Relaxed structures: Y3Au4Si4

One point defect at a time was put into Y3Au4Si4: Au-on-Si antisite (3-fold site); Si-on-Au antisite (4-fold site). The perfect cell has 33 atoms. Its lattice was held, and the atoms relaxed.

Y3Au4Si4 (Immm), relaxed in PBEsol:
{"group": "Immm", "cell": {"a": 4.073, "b": 4.186, "c": 24.783}, "sites": [["Au", "4i", 0, 0, 0.2521], ["Au", "4j", 0, 0.5, 0.406], ["Si", "4i", 0, 0, 0.4529], ["Si", "4j", 0, 0.5, 0.3101], ["Y", "2a", 0, 0, 0], ["Y", "4j", 0, 0.5, 0.1472]]}

A neutral Au-on-Si antisite (3-fold site) in Y3Au4Si4 (Immm), 33-atom cell, relaxed in r2SCAN:
33
Lattice="4.1301 4.2089 0 -8.2602 4.2089 0 -2.0651 -2.1045 12.4404" pbc="T T T"
Y 0 4.209 0.018
Y -4.094 4.257 0.01
Y -4.166 8.369 0.01
Si -6.185 6.307 1.192
Si -2.075 6.319 1.192
Si -2.065 2.104 1.282
Au -6.195 4.209 2.344
Au -2.046 4.237 2.375
Au 2.046 4.181 2.375
Y -4.13 6.313 3.647
Y -4.125 2.114 3.674
Y -0.005 2.095 3.674
Si -2.065 -0.013 4.747
Si -6.195 4.209 4.724
Si -2.065 4.221 4.747
Au -2.065 2.104 6.136
Au -6.191 2.133 6.166
Au 0 4.209 6.247
Au -6.199 6.285 6.166
Au -8.276 4.171 6.258
Au -4.114 4.247 6.258
Si -4.116 2.115 7.644
Si -0.014 2.094 7.644
Si -4.13 6.313 7.73
Y -2.141 -0.048 8.746
Y -6.195 4.209 8.748
Y -1.99 4.257 8.746
Au -0.056 1.916 9.996
Au -4.074 2.292 9.996
Au -8.26 2.104 10.115
Si -0.075 -0.037 11.32
Si -4.055 4.246 11.32
Au -4.13 0 11.357

A neutral Au-on-Si antisite (3-fold site) in Y3Au4Si4 (Immm), 33-atom cell, relaxed in PBEsol:
33
Lattice="4.073 4.1859 0 -8.1461 4.1859 0 -2.0365 -2.093 12.3914" pbc="T T T"
Y -4.035 4.24 0.007
Y 0 4.186 0.016
Y -4.111 8.317 0.007
Si -6.103 6.271 1.19
Si -2.043 6.287 1.19
Si -2.037 2.093 1.277
Au -6.11 4.186 2.334
Au -2.016 4.213 2.362
Au 2.016 4.159 2.362
Y -4.073 6.279 3.631
Y -4.069 2.104 3.658
Y -0.004 2.082 3.658
Si -2.036 -0.014 4.723
Si -6.11 4.186 4.703
Si -2.037 4.199 4.723
Au -6.108 2.118 6.148
Au -2.037 2.093 6.115
Au -6.111 6.254 6.148
Au -8.158 4.154 6.229
Au -4.061 4.217 6.229
Au 0 4.186 6.217
Si -4.057 2.103 7.619
Si -0.016 2.083 7.619
Si -4.073 6.279 7.699
Y -2.112 -0.049 8.717
Y -6.11 4.186 8.717
Y -1.961 4.234 8.717
Au -0.064 1.912 9.961
Au -4.009 2.274 9.961
Au -8.146 2.093 10.071
Au -4.073 0 11.312
Si -0.08 -0.039 11.275
Si -3.993 4.225 11.275

A neutral Si-on-Au antisite (4-fold site) in Y3Au4Si4 (Immm), 33-atom cell, relaxed in r2SCAN:
33
Lattice="4.1301 4.2089 0 -8.2602 4.2089 0 -2.0651 -2.1045 12.4404" pbc="T T T"
Y -4.124 4.215 0.004
Y 4.124 4.202 0.004
Si -2.065 2.104 1.18
Si 2.058 2.107 1.168
Si -2.058 6.311 1.168
Au -6.195 4.209 2.346
Au -2.03 4.211 2.358
Au 2.03 4.207 2.358
Y -4.131 2.123 3.623
Y 0.001 2.086 3.623
Y -4.13 6.313 3.671
Si -2.09 0 4.743
Si -6.195 4.209 4.746
Si -2.041 4.209 4.743
Au -6.148 2.068 6.18
Au -2.065 2.104 6.181
Au 2.018 2.141 6.18
Si 0 4.209 6.228
Au -0.005 -0.004 6.269
Au -4.125 4.213 6.269
Si -4.124 2.086 7.697
Si -0.006 2.123 7.697
Si -4.13 6.313 7.708
Y -2.058 -0.005 8.806
Y -6.195 4.209 8.776
Y -2.072 4.214 8.806
Au -8.26 2.104 10.104
Au -4.125 2.087 10.084
Au -0.005 2.122 10.084
Si -4.13 0 11.29
Si 0 0.008 11.264
Si -4.13 4.201 11.264
Y -2.065 2.104 12.423

A neutral Si-on-Au antisite (4-fold site) in Y3Au4Si4 (Immm), 33-atom cell, relaxed in PBEsol:
33
Lattice="4.073 4.1859 0 -8.1461 4.1859 0 -2.0365 -2.093 12.3914" pbc="T T T"
Y -4.068 4.193 0.003
Y -4.078 8.365 0.003
Si -2.037 2.093 1.177
Si 2.03 2.093 1.165
Si -2.03 6.278 1.165
Au -6.11 4.186 2.339
Au -2.007 4.188 2.345
Au 2.007 4.184 2.345
Y -4.074 2.104 3.614
Y 0.001 2.082 3.614
Y -4.073 6.279 3.65
Si -2.05 0.001 4.716
Si -6.11 4.186 4.726
Si -2.023 4.185 4.716
Au -6.06 2.053 6.159
Au -2.037 2.093 6.156
Au 1.987 2.133 6.159
Au -8.148 4.178 6.239
Au -4.071 4.193 6.239
Si 0 4.186 6.206
Si -4.064 2.092 7.679
Si -0.009 2.094 7.679
Si -4.073 6.279 7.678
Y -6.11 4.186 8.748
Y -2.04 -0.005 8.764
Y -2.033 4.191 8.764
Au -4.068 2.078 10.049
Au -0.006 2.108 10.049
Au -8.146 2.093 10.061
Si -4.073 0 11.244
Si -0.002 0.005 11.218
Si -4.071 4.18 11.218
Y -2.037 2.093 12.375
